Relaxed structures: ZrSi

Films of ZrSi with (010) faces were cut to different thicknesses. Each has the bulk's composition, and bare surfaces. The in-plane lattice was held at the bulk's, and all atoms relaxed.

The (010) surface of ZrSi (Cmcm), 4.9 Å film, relaxed in PBEsol (Quantum ESPRESSO):
4
Lattice="3.7415 0 0 0 3.7276 0 0 0 15.8723" pbc="T T F"
Zr 2.806 0 6.739
Si 0.935 1.864 6.98
Si 2.806 1.864 8.892
Zr 0.935 0 9.133

The (010) surface of ZrSi (Cmcm), 9.9 Å film, relaxed in PBEsol (Quantum ESPRESSO):
8
Lattice="3.7415 0 0 0 3.7276 0 0 0 20.8152" pbc="T T F"
Zr 2.806 0 6.704
Si 0.935 1.864 6.934
Si 2.806 1.864 8.742
Zr 0.935 0 9.316
Zr 2.806 1.864 11.5
Si 0.935 0 12.073
Si 2.806 0 13.881
Zr 0.935 1.864 14.111

The (010) surface of ZrSi (Cmcm), 19.8 Å film, relaxed in PBEsol (Quantum ESPRESSO):
16
Lattice="3.7415 0 0 0 3.7276 0 0 0 30.7012" pbc="T T F"
Zr 2.806 0 6.682
Si 0.935 1.864 6.9
Si 2.806 1.864 8.711
Zr 0.935 0 9.341
Zr 2.806 1.864 11.447
Si 0.935 0 12.087
Si 2.806 0 13.651
Zr 0.935 1.864 14.319
Zr 2.806 0 16.382
Si 0.935 1.864 17.05
Si 2.806 1.864 18.614
Zr 0.935 0 19.254
Zr 2.806 1.864 21.36
Si 0.935 0 21.99
Si 2.806 0 23.801
Zr 0.935 1.864 24.019
